Relaxed structures: SrLaO4

In SrLaO4, a fraction x of the La atoms was replaced by Y. Every composition used one cell of 12 atoms with 2 of these sites, and the atoms and the lattice relaxed.

SrLaO4 (C2/m), relaxed in PBEsol (our DFT code):
{"group": "C2/m", "cell": {"a": 14.501, "b": 4.038, "c": 6.927, "beta": 111.75}, "sites": [["La", "4i", 0.1072, 0, 0.4174], ["O", "4i", 0.0683, 0, 0.7104], ["O", "4i", 0.0743, 0.5, 0.2377], ["O", "4i", 0.22, 0, 0.1476], ["O", "4i", 0.2213, 0.5, 0.6464], ["Sr", "4i", 0.1126, 0.5, 0.9211]]}

SrLaO4 (C2/m), relaxed in r2SCAN (our DFT code):
{"group": "C2/m", "cell": {"a": 14.602, "b": 4.077, "c": 6.976, "beta": 111.53}, "sites": [["La", "4i", 0.1071, 0, 0.4164], ["O", "4i", 0.0686, 0, 0.7103], ["O", "4i", 0.0743, 0.5, 0.2379], ["O", "4i", 0.2195, 0, 0.1474], ["O", "4i", 0.2213, 0.5, 0.6484], ["Sr", "4i", 0.1132, 0.5, 0.9206]]}

SrLaO4 (C2/m), relaxed in HSE06 (our DFT code):
{"group": "C2/m", "cell": {"a": 15.285, "b": 4.039, "c": 6.947, "beta": 109.91}, "sites": [["La", "4i", 0.0961, 0.5, 0.9009], ["O", "4i", 0.0665, 0, 0.7259], ["O", "4i", 0.0712, 0.5, 0.2084], ["O", "4i", 0.2302, 0.5, 0.6872], ["O", "4i", 0.2349, 0, 0.1113], ["Sr", "4i", 0.108, 0, 0.4168]]}

SrLaO4 (C2/m), relaxed in optB88-vdW (SIESTA):
{"group": "C2/m", "cell": {"a": 14.584, "b": 4.102, "c": 7.005, "beta": 111.89}, "sites": [["La", "4i", 0.1084, 0.5, 0.9183], ["O", "4i", 0.0689, 0.5, 0.2117], ["O", "4i", 0.0738, 0, 0.7379], ["O", "4i", 0.2181, 0.5, 0.6455], ["O", "4i", 0.2198, 0, 0.1434], ["Sr", "4i", 0.1145, 0, 0.423]]}

Sr2LaYO8 (Cm), relaxed in r2SCAN (our DFT code):
{"group": "Cm", "cell": {"a": 14.415, "b": 3.968, "c": 6.953, "beta": 111.48}, "sites": [["La", "2a", 0.2117, 0.5, 0.3345], ["O", "2a", 0.0289, 0, 0.6649], ["O", "2a", 0.032, 0.5, 0.2157], ["O", "2a", 0.1725, 0.5, 0.627], ["O", "2a", 0.1761, 0, 0.1458], ["O", "2a", 0.328, 0.5, 0.0744], ["O", "2a", 0.3376, 0, 0.5465], ["O", "2a", 0.3864, 0.5, 0.2783], ["O", "2a", 0.3867, 0, 0.7565], ["Sr", "2a", 0.2184, 0, 0.8386], ["Sr", "2a", 0.4903, 0.5, 0.9892], ["Y", "2a", 0.0051, 0.5, 0.5045]]}

Sr2LaYO8 (Cm), relaxed in HSE06 (our DFT code):
{"group": "Cm", "cell": {"a": 15.065, "b": 3.964, "c": 6.842, "beta": 109.69}, "sites": [["La", "2a", 0.2976, 0, 0.6829], ["O", "2a", 0.1241, 0.5, 0.2832], ["O", "2a", 0.1269, 0, 0.6935], ["O", "2a", 0.1464, 0.5, 0.4866], ["O", "2a", 0.1685, 0, 0.8972], ["O", "2a", 0.324, 0, 0.3727], ["O", "2a", 0.3322, 0.5, 0.861], ["O", "2a", 0.4633, 0.5, 0.3226], ["O", "2a", 0.4688, 0, 0.7807], ["Sr", "2a", 0.0069, 0, 0.002], ["Sr", "2a", 0.2856, 0.5, 0.1637], ["Y", "2a", 0.4821, 0, 0.478]]}

Sr2LaYO8 (Cm), relaxed in optB88-vdW (SIESTA):
{"group": "Cm", "cell": {"a": 14.434, "b": 3.975, "c": 7.013, "beta": 112.11}, "sites": [["La", "2a", 0.2864, 0, 0.6618], ["O", "2a", 0.1117, 0, 0.7172], ["O", "2a", 0.1147, 0.5, 0.2387], ["O", "2a", 0.1622, 0.5, 0.4558], ["O", "2a", 0.1723, 0, 0.9283], ["O", "2a", 0.3238, 0.5, 0.8537], ["O", "2a", 0.3278, 0, 0.373], ["O", "2a", 0.468, 0, 0.7859], ["O", "2a", 0.4715, 0.5, 0.3367], ["Sr", "2a", 0.0106, 0, 0.0144], ["Sr", "2a", 0.2806, 0.5, 0.1579], ["Y", "2a", 0.4968, 0, 0.5009]]}

SrYO4 (C2/m), relaxed in r2SCAN (our DFT code):
{"group": "C2/m", "cell": {"a": 14.002, "b": 3.909, "c": 6.838, "beta": 110.47}, "sites": [["O", "4i", 0.0705, 0, 0.7018], ["O", "4i", 0.074, 0.5, 0.2443], ["O", "4i", 0.2177, 0, 0.1724], ["O", "4i", 0.2215, 0.5, 0.6217], ["Sr", "4i", 0.1155, 0.5, 0.9232], ["Y", "4i", 0.1014, 0, 0.4109]]}

SrYO4 (C2/m), relaxed in HSE06 (our DFT code) (doubtful: it relaxed to a cell whose proportions differ from the given one's by over 8%):
{"group": "C2/m", "cell": {"a": 14.702, "b": 3.972, "c": 6.591, "beta": 106.65}, "sites": [["O", "4i", 0.0635, 0.5, 0.2311], ["O", "4i", 0.0745, 0, 0.6968], ["O", "4i", 0.2197, 0, 0.2021], ["O", "4i", 0.2453, 0.5, 0.5891], ["Sr", "4i", 0.1139, 0.5, 0.91], ["Y", "4i", 0.0858, 0, 0.3791]]}
